Relaxed structures: CrTiNbN3

In CrTiNbN3, every Nb atom was replaced by V, Ta or W. Each began in the structure of CrTiNbN3, and the atoms and the lattice relaxed within its symmetry.

CrTiVN3 (P-3m1), held on the lattice of CrTiNbN3, spin-polarized, relaxed in PBEsol (GPAW):
{"group": "P-3m1", "cell": {"a": 3.009, "c": 14.408}, "sites": [["Cr", "2c", 0, 0, 0.2559], ["N", "1a", 0, 0, 0], ["N", "1b", 0, 0, 0.5], ["N", "2d", "1/3", "2/3", 0.1733], ["N", "2d", "1/3", "2/3", 0.6654], ["Ti", "2d", "1/3", "2/3", 0.9145], ["V", "2d", "1/3", "2/3", 0.4181]]}
